Relaxed structures: TiPdGe

In TiPdGe, every Pd atom was replaced by Ni or Ru. Each began in the structure of TiPdGe, and the atoms and the lattice relaxed within its symmetry.

TiPdGe (P-62m), relaxed in SOGGA (VASP):
{"group": "P-62m", "cell": {"a": 6.529, "c": 3.684}, "sites": [["Ge", "1a", 0, 0, 0], ["Ge", "2d", "1/3", "2/3", 0.5], ["Pd", "3g", 0, 0.7423, 0.5], ["Ti", "3f", 0, 0.4131, 0]]}

TiPdGe (P-62m), relaxed in r2SCAN+rVV10 (our DFT code):
{"group": "P-62m", "cell": {"a": 6.571, "c": 3.706}, "sites": [["Ge", "1a", 0, 0, 0], ["Ge", "2d", "1/3", "2/3", 0.5], ["Pd", "3g", 0, 0.7408, 0.5], ["Ti", "3f", 0, 0.4122, 0]]}

TiNiGe (P-62m), relaxed in SOGGA (VASP):
{"group": "P-62m", "cell": {"a": 6.16, "c": 3.669}, "sites": [["Ge", "1a", 0, 0, 0], ["Ge", "2d", "1/3", "2/3", 0.5], ["Ni", "3g", 0, 0.7524, 0.5], ["Ti", "3f", 0, 0.4231, 0]]}

TiNiGe (P-62m), relaxed in r2SCAN+rVV10 (our DFT code):
{"group": "P-62m", "cell": {"a": 6.188, "c": 3.687}, "sites": [["Ge", "1a", 0, 0, 0], ["Ge", "2d", "1/3", "2/3", 0.5], ["Ni", "3g", 0, 0.7513, 0.5], ["Ti", "3f", 0, 0.4231, 0]]}

TiRuGe (P-62m), unstable to distortion according to a learned potential, relaxed in PBEsol (our DFT code):
{"group": "P-62m", "cell": {"a": 6.541, "c": 3.565}, "sites": [["Ge", "1a", 0, 0, 0], ["Ge", "2d", "1/3", "2/3", 0.5], ["Ru", "3g", 0, 0.749, 0.5], ["Ti", "3f", 0, 0.4156, 0]]}

TiRuGe (P-62m), unstable to distortion according to a learned potential, relaxed in SOGGA (VASP):
{"group": "P-62m", "cell": {"a": 6.53, "c": 3.553}, "sites": [["Ge", "1a", 0, 0, 0], ["Ge", "2d", "1/3", "2/3", 0.5], ["Ru", "3g", 0, 0.7492, 0.5], ["Ti", "3f", 0, 0.4149, 0]]}

TiRuGe (P-62m), unstable to distortion according to a learned potential, relaxed in r2SCAN+rVV10 (our DFT code):
{"group": "P-62m", "cell": {"a": 6.545, "c": 3.593}, "sites": [["Ge", "1a", 0, 0, 0], ["Ge", "2d", "1/3", "2/3", 0.5], ["Ru", "3g", 0, 0.749, 0.5], ["Ti", "3f", 0, 0.4171, 0]]}

TiNiGe (P-62m), held on the lattice of TiPdGe, relaxed in r2SCAN (our DFT code):
{"group": "P-62m", "cell": {"a": 6.593, "c": 3.716}, "sites": [["Ge", "1a", 0, 0, 0], ["Ge", "2d", "1/3", "2/3", 0.5], ["Ni", "3g", 0, 0.743, 0.5], ["Ti", "3f", 0, 0.415, 0]]}

TiNiGe (P-62m), held on the lattice of TiPdGe, relaxed in PBEsol (our DFT code):
{"group": "P-62m", "cell": {"a": 6.553, "c": 3.687}, "sites": [["Ge", "1a", 0, 0, 0], ["Ge", "2d", "1/3", "2/3", 0.5], ["Ni", "3g", 0, 0.7448, 0.5], ["Ti", "3f", 0, 0.4154, 0]]}

TiNiGe (P-62m), held on the lattice of TiPdGe, relaxed in SOGGA (VASP):
{"group": "P-62m", "cell": {"a": 6.529, "c": 3.684}, "sites": [["Ge", "1a", 0, 0, 0], ["Ge", "2d", "1/3", "2/3", 0.5], ["Ni", "3g", 0, 0.7461, 0.5], ["Ti", "3f", 0, 0.416, 0]]}

TiNiGe (P-62m), held on the lattice of TiPdGe, relaxed in r2SCAN+rVV10 (our DFT code):
{"group": "P-62m", "cell": {"a": 6.572, "c": 3.705}, "sites": [["Ge", "1a", 0, 0, 0], ["Ge", "2d", "1/3", "2/3", 0.5], ["Ni", "3g", 0, 0.7436, 0.5], ["Ti", "3f", 0, 0.4153, 0]]}
